Relaxed structures: Hg2Zn3S4Se

Shear strain was applied to Hg2Zn3S4Se between [100] and [010]. The strain is the decrease of the right angle between them, in hundredths of a radian. Indices refer to the conventional cell of the ordered crystal (Imm2). On the tetragonal axes of the simpler crystal in which S and Se aren't told apart, [010] is of the type <100> and [100] is of the type <100>. Only the atoms relaxed in the strained cells.

Hg2Zn3S4Se (Imm2), relaxed in PBE (CP2K):
{"group": "Imm2", "cell": {"a": 4.014, "b": 4.035, "c": 29.04}, "sites": [["Hg", "2a", 0, 0, 0.6936], ["Hg", "2a", 0, 0, 0.9043], ["S", "2b", 0, 0.5, 0.0489], ["S", "2b", 0, 0.5, 0.4603], ["S", "2b", 0, 0.5, 0.6377], ["S", "2b", 0, 0.5, 0.8485], ["Se", "2b", 0, 0.5, 0.2549], ["Zn", "2a", 0, 0, 0.0935], ["Zn", "2a", 0, 0, 0.3043], ["Zn", "2a", 0, 0, 0.5039]]}

Hg2Zn3S4Se (Imm2), +1.5% shear strain between [100] and [010], relaxed in PBEsol (VASP):
{"group": "C2", "cell": {"a": 5.542, "b": 28.444, "c": 3.939, "beta": 134.42}, "sites": [["Hg", "2a", 0, 0.6935, 0], ["Hg", "2a", 0, 0.9043, 0], ["S", "2b", 0, 0.1378, 0.5], ["S", "2b", 0, 0.3485, 0.5], ["S", "2b", 0, 0.5491, 0.5], ["S", "2b", 0, 0.9603, 0.5], ["Se", "2b", 0, 0.7547, 0.5], ["Zn", "2a", 0, 0.0936, 0], ["Zn", "2a", 0, 0.3041, 0], ["Zn", "2a", 0, 0.5043, 0]]}

Hg2Zn3S4Se (Imm2), +1.5% shear strain between [100] and [010], relaxed in PBE (CP2K):
{"group": "C2", "cell": {"a": 5.649, "b": 29.039, "c": 4.014, "beta": 134.42}, "sites": [["Hg", "2a", 0, 0.6936, 0], ["Hg", "2a", 0, 0.9043, 0], ["S", "2b", 0, 0.1377, 0.5], ["S", "2b", 0, 0.3485, 0.5], ["S", "2b", 0, 0.5489, 0.5], ["S", "2b", 0, 0.9603, 0.5], ["Se", "2b", 0, 0.7549, 0.5], ["Zn", "2a", 0, 0.0935, 0], ["Zn", "2a", 0, 0.3043, 0], ["Zn", "2a", 0, 0.5039, 0]]}

Hg2Zn3S4Se (Imm2), +3% shear strain between [100] and [010], relaxed in PBEsol (VASP):
{"group": "C2", "cell": {"a": 5.501, "b": 28.444, "c": 3.939, "beta": 133.99}, "sites": [["Hg", "2a", 0, 0.6935, 0], ["Hg", "2a", 0, 0.9043, 0], ["S", "2b", 0, 0.1378, 0.5], ["S", "2b", 0, 0.3484, 0.5], ["S", "2b", 0, 0.5491, 0.5], ["S", "2b", 0, 0.9603, 0.5], ["Se", "2b", 0, 0.7547, 0.5], ["Zn", "2a", 0, 0.0936, 0], ["Zn", "2a", 0, 0.3041, 0], ["Zn", "2a", 0, 0.5043, 0]]}

Hg2Zn3S4Se (Imm2), +3% shear strain between [100] and [010], relaxed in PBE (CP2K):
{"group": "C2", "cell": {"a": 5.606, "b": 29.039, "c": 4.015, "beta": 133.99}, "sites": [["Hg", "2a", 0, 0.6936, 0], ["Hg", "2a", 0, 0.9043, 0], ["S", "2b", 0, 0.1377, 0.5], ["S", "2b", 0, 0.3485, 0.5], ["S", "2b", 0, 0.5489, 0.5], ["S", "2b", 0, 0.9603, 0.5], ["Se", "2b", 0, 0.7549, 0.5], ["Zn", "2a", 0, 0.0935, 0], ["Zn", "2a", 0, 0.3043, 0], ["Zn", "2a", 0, 0.5039, 0]]}

Hg2Zn3S4Se (Imm2), +4.5% shear strain between [100] and [010], relaxed in PBEsol (VASP):
{"group": "C2", "cell": {"a": 5.459, "b": 28.444, "c": 3.939, "beta": 133.56}, "sites": [["Hg", "2a", 0, 0.6935, 0], ["Hg", "2a", 0, 0.9043, 0], ["S", "2b", 0, 0.1378, 0.5], ["S", "2b", 0, 0.3484, 0.5], ["S", "2b", 0, 0.5491, 0.5], ["S", "2b", 0, 0.9603, 0.5], ["Se", "2b", 0, 0.7547, 0.5], ["Zn", "2a", 0, 0.0936, 0], ["Zn", "2a", 0, 0.3041, 0], ["Zn", "2a", 0, 0.5043, 0]]}

Hg2Zn3S4Se (Imm2), +4.5% shear strain between [100] and [010], relaxed in PBE (CP2K):
{"group": "C2", "cell": {"a": 5.563, "b": 29.039, "c": 4.015, "beta": 133.56}, "sites": [["Hg", "2a", 0, 0.6936, 0], ["Hg", "2a", 0, 0.9043, 0], ["S", "2b", 0, 0.1377, 0.5], ["S", "2b", 0, 0.3485, 0.5], ["S", "2b", 0, 0.5489, 0.5], ["S", "2b", 0, 0.9602, 0.5], ["Se", "2b", 0, 0.7549, 0.5], ["Zn", "2a", 0, 0.0935, 0], ["Zn", "2a", 0, 0.3043, 0], ["Zn", "2a", 0, 0.5039, 0]]}
